Relaxed structures: WMoGe2Si2

One point defect at a time was put into WMoGe2Si2: Ge-on-Si antisite (next to 5 Ge, 2 Mo and 3 W); Si vacancy (next to 5 Ge, 3 Mo and 2 W); W-on-Mo antisite. The perfect cell has 36 atoms. Its lattice was held, and the atoms relaxed.

A neutral Ge-on-Si antisite (next to 5 Ge, 2 Mo and 3 W) in WMoGe2Si2 (Cm), 36-atom cell, relaxed in PBE:
36
Lattice="1.8608 4.9218 6.09 1.8608 -4.9218 6.09 8.7216 0 0.0448" pbc="T T T"
Si 2.532 0 1.049
Ge 4.967 0 2.04
W 3.1 -1.655 3.039
W 3.1 1.655 3.039
W 7.422 0 3.059
Si 1.281 -3.281 4.078
Si 5.635 -1.642 4.093
Ge 1.255 0 4.07
Si 5.635 1.642 4.093
Si 1.281 3.281 4.078
Ge 3.721 -3.284 5.087
Ge 8.061 -1.66 5.121
Ge 3.732 0 5.09
Ge 8.061 1.66 5.121
Ge 3.721 3.284 5.087
Mo 6.192 -3.283 6.1
Mo 10.56 -1.652 6.137
Mo 6.196 0 6.1
Mo 10.56 1.652 6.137
Mo 6.192 3.283 6.1
Si 4.397 -1.64 7.133
Si 4.397 1.64 7.133
Si 8.752 -3.285 7.159
Si 8.76 0 7.155
Si 8.752 3.285 7.159
Ge 11.191 -3.264 8.137
Ge 6.835 -1.638 8.133
Ge 6.835 1.638 8.133
Ge 11.191 3.264 8.137
Ge 11.195 0 8.157
W 4.945 0 9.136
W 9.306 -1.639 9.159
W 9.306 1.639 9.159
Si 7.499 0 10.19
Ge 9.942 0 11.198
Mo 12.415 0 12.213

A neutral Si vacancy (next to 5 Ge, 3 Mo and 2 W) in WMoGe2Si2 (Cm), 36-atom cell, relaxed in PBE:
35
Lattice="1.8608 4.9218 6.09 1.8608 -4.9218 6.09 8.7216 0 0.0448" pbc="T T T"
Ge 0.695 -1.547 1.944
Ge 0.695 1.547 1.944
Ge 4.779 0 1.963
W 3.101 -1.707 3.132
W 7.397 0 3.059
W 3.101 1.707 3.132
Si 1.303 0 4.031
Si 1.262 -3.276 4.07
Si 5.611 -1.622 4.078
Si 5.611 1.622 4.078
Si 1.262 3.276 4.07
Ge 8.083 -1.64 5.103
Ge 3.726 0 5.117
Ge 8.083 1.64 5.103
Ge 3.734 -3.364 5.18
Ge 3.734 3.364 5.18
Mo 6.245 -3.223 6.066
Mo 10.547 -1.629 6.125
Mo 6.198 0 6.114
Mo 10.547 1.629 6.125
Mo 6.245 3.223 6.066
Si 4.405 -1.694 7.133
Si 4.405 1.694 7.133
Si 8.724 -3.289 7.168
Si 8.753 0 7.15
Si 8.724 3.289 7.168
Ge 6.841 -1.637 8.145
Ge 2.485 0 8.104
Ge 6.841 1.637 8.145
W 9.323 -1.648 9.143
W 4.946 0 9.121
W 9.323 1.648 9.143
Si 7.494 0 10.239
Ge 9.933 0 11.201
Mo 12.346 0 12.178

A neutral W-on-Mo antisite in WMoGe2Si2 (Cm), 36-atom cell, relaxed in PBE:
36
Lattice="1.8608 4.9218 6.09 1.8608 -4.9218 6.09 8.7216 0 0.0448" pbc="T T T"
Si 2.531 0 1.041
Ge 4.971 0 2.043
W 3.082 -1.642 3.046
W 3.082 1.642 3.046
W 7.444 0 3.07
Si 1.277 -3.281 4.077
Si 5.64 -1.639 4.098
Si 1.277 0 4.078
Si 5.64 1.639 4.098
Si 1.277 3.281 4.077
Ge 3.722 -3.277 5.084
Ge 8.08 -1.64 5.11
Ge 3.719 0 5.086
Ge 8.08 1.64 5.11
Ge 3.722 3.277 5.084
Mo 6.193 -3.281 6.1
Mo 10.555 -1.639 6.123
Mo 6.194 0 6.1
Mo 10.555 1.639 6.123
Mo 6.193 3.281 6.1
Si 4.394 -1.639 7.133
Si 4.394 1.639 7.133
Si 8.753 -3.28 7.156
Si 8.755 0 7.156
Si 8.753 3.28 7.156
Ge 6.83 -1.64 8.132
Ge 6.83 1.64 8.132
Ge 11.193 -3.279 8.158
Ge 11.193 0 8.154
Ge 11.193 3.279 8.158
W 4.943 0 9.133
W 9.304 -1.642 9.156
W 9.304 1.642 9.156
Si 7.496 0 10.187
Ge 9.934 0 11.197
W 12.415 0 12.212
